Relaxed structures: VRh2Pt

In VRh2Pt, every Pt atom was replaced by Cu, Ag or Ir. Each began in the structure of VRh2Pt, and the atoms and the lattice relaxed within its symmetry.

VRh2Pt (Ama2), relaxed in vdW-DF3-opt2 (Quantum ESPRESSO):
{"group": "Ama2", "cell": {"a": 4.324, "b": 9.433, "c": 5.426}, "sites": [["Pt", "4b", 0.25, 0.4142, 0.2487], ["Rh", "4b", 0.25, 0.1681, 0.4921], ["Rh", "4b", 0.25, 0.4171, 0.7449], ["V", "4b", 0.25, 0.1682, 0]]}

VRh2Pt (Ama2), relaxed in r2SCAN+D3(BJ)-ATM+SOC (our DFT code):
{"group": "Ama2", "cell": {"a": 4.308, "b": 9.407, "c": 5.411}, "sites": [["Pt", "4b", 0.25, 0.4143, 0.2486], ["Rh", "4b", 0.25, 0.168, 0.4919], ["Rh", "4b", 0.25, 0.4171, 0.7449], ["V", "4b", 0.25, 0.1684, 0.0003]]}

VRh2Pt (Ama2), relaxed in HSE06 (our DFT code):
{"group": "Ama2", "cell": {"a": 4.274, "b": 9.398, "c": 5.407}, "sites": [["Pt", "4b", 0.25, 0.4138, 0.249], ["Rh", "4b", 0.25, 0.168, 0.4905], ["Rh", "4b", 0.25, 0.4173, 0.7447], ["V", "4b", 0.25, 0.1695, 0.0015]]}

VRh2Cu (Ama2), relaxed in PBEsol (our DFT code):
{"group": "Ama2", "cell": {"a": 4.265, "b": 9.34, "c": 5.135}, "sites": [["Cu", "4b", 0.25, 0.4211, 0.2468], ["Rh", "4b", 0.25, 0.1688, 0.5065], ["Rh", "4b", 0.25, 0.4216, 0.7421], ["V", "4b", 0.25, 0.1712, 0.9902]]}

VRh2Cu (Ama2), relaxed in r2SCAN+D3(BJ)-ATM+SOC (our DFT code):
{"group": "Ama2", "cell": {"a": 4.275, "b": 9.391, "c": 5.138}, "sites": [["Cu", "4b", 0.25, 0.422, 0.2466], ["Rh", "4b", 0.25, 0.1692, 0.5075], ["Rh", "4b", 0.25, 0.4219, 0.7416], ["V", "4b", 0.25, 0.1723, 0.9899]]}

VRh2Cu (Ama2), relaxed in HSE06 (our DFT code):
{"group": "Ama2", "cell": {"a": 4.266, "b": 9.448, "c": 5.108}, "sites": [["Cu", "4b", 0.25, 0.4239, 0.2464], ["Rh", "4b", 0.25, 0.1707, 0.5094], ["Rh", "4b", 0.25, 0.4226, 0.7416], ["V", "4b", 0.25, 0.1765, 0.9882]]}

VRh2Ag (Ama2), relaxed in PBEsol (our DFT code):
{"group": "Ama2", "cell": {"a": 4.35, "b": 9.545, "c": 5.381}, "sites": [["Ag", "4b", 0.25, 0.4194, 0.2454], ["Rh", "4b", 0.25, 0.1744, 0.489], ["Rh", "4b", 0.25, 0.4212, 0.7417], ["V", "4b", 0.25, 0.1716, 0.0096]]}

VRh2Ag (Ama2), relaxed in r2SCAN+D3(BJ)-ATM+SOC (our DFT code):
{"group": "Ama2", "cell": {"a": 4.362, "b": 9.614, "c": 5.397}, "sites": [["Ag", "4b", 0.25, 0.4206, 0.2436], ["Rh", "4b", 0.25, 0.1763, 0.488], ["Rh", "4b", 0.25, 0.422, 0.74], ["V", "4b", 0.25, 0.1714, 0.014]]}

VRh2Ag (Ama2), relaxed in HSE06 (our DFT code):
{"group": "Ama2", "cell": {"a": 4.368, "b": 9.704, "c": 5.465}, "sites": [["Ag", "4b", 0.25, 0.4225, 0.2338], ["Rh", "4b", 0.25, 0.1811, 0.4729], ["Rh", "4b", 0.25, 0.4237, 0.7306], ["V", "4b", 0.25, 0.1635, 0.0483]]}

VRh2Ir (Ama2), relaxed in PBEsol (our DFT code):
{"group": "Ama2", "cell": {"a": 4.282, "b": 9.28, "c": 5.373}, "sites": [["Ir", "4b", 0.25, 0.0841, 0.2527], ["Rh", "4b", 0.25, 0.0835, 0.7541], ["Rh", "4b", 0.25, 0.3328, 0.0046], ["V", "4b", 0.25, 0.334, 0.503]]}

VRh2Ir (Ama2), relaxed in vdW-DF3-opt2 (Quantum ESPRESSO):
{"group": "Ama2", "cell": {"a": 4.306, "b": 9.341, "c": 5.408}, "sites": [["Ir", "4b", 0.25, 0.0842, 0.2524], ["Rh", "4b", 0.25, 0.0837, 0.7544], ["Rh", "4b", 0.25, 0.3326, 0.0045], ["V", "4b", 0.25, 0.334, 0.5031]]}

VRh2Ir (Ama2), relaxed in r2SCAN+D3(BJ)-ATM+SOC (our DFT code):
{"group": "Ama2", "cell": {"a": 4.291, "b": 9.31, "c": 5.391}, "sites": [["Ir", "4b", 0.25, 0.0841, 0.2525], ["Rh", "4b", 0.25, 0.0836, 0.7542], ["Rh", "4b", 0.25, 0.3326, 0.0046], ["V", "4b", 0.25, 0.3342, 0.5031]]}

VRh2Ir (Ama2), relaxed in HSE06 (our DFT code):
{"group": "Ama2", "cell": {"a": 4.267, "b": 9.273, "c": 5.375}, "sites": [["Ir", "4b", 0.25, 0.0841, 0.2527], ["Rh", "4b", 0.25, 0.0834, 0.7539], ["Rh", "4b", 0.25, 0.3329, 0.0046], ["V", "4b", 0.25, 0.3345, 0.5033]]}

VRh2Cu (Ama2), held on the lattice of VRh2Pt, relaxed in r2SCAN (our DFT code):
{"group": "Ama2", "cell": {"a": 4.316, "b": 9.43, "c": 5.424}, "sites": [["Cu", "4b", 0.25, 0.4205, 0.2492], ["Rh", "4b", 0.25, 0.1672, 0.507], ["Rh", "4b", 0.25, 0.4203, 0.74], ["V", "4b", 0.25, 0.1745, 0.9894]]}

VRh2Cu (Ama2), held on the lattice of VRh2Pt, relaxed in PBEsol (our DFT code):
{"group": "Ama2", "cell": {"a": 4.3, "b": 9.374, "c": 5.392}, "sites": [["Cu", "4b", 0.25, 0.4196, 0.2488], ["Rh", "4b", 0.25, 0.167, 0.5056], ["Rh", "4b", 0.25, 0.4201, 0.7405], ["V", "4b", 0.25, 0.1726, 0.9906]]}

VRh2Cu (Ama2), held on the lattice of VRh2Pt, relaxed in r2SCAN+D3(BJ)-ATM+SOC (our DFT code):
{"group": "Ama2", "cell": {"a": 4.308, "b": 9.407, "c": 5.411}, "sites": [["Cu", "4b", 0.25, 0.4205, 0.2492], ["Rh", "4b", 0.25, 0.1672, 0.5068], ["Rh", "4b", 0.25, 0.4202, 0.7401], ["V", "4b", 0.25, 0.1742, 0.9894]]}

VRh2Cu (Ama2), held on the lattice of VRh2Pt, relaxed in HSE06 (our DFT code):
{"group": "Ama2", "cell": {"a": 4.274, "b": 9.398, "c": 5.407}, "sites": [["Cu", "4b", 0.25, 0.4228, 0.2527], ["Rh", "4b", 0.25, 0.168, 0.5093], ["Rh", "4b", 0.25, 0.4191, 0.7437], ["V", "4b", 0.25, 0.1843, 0.9799]]}
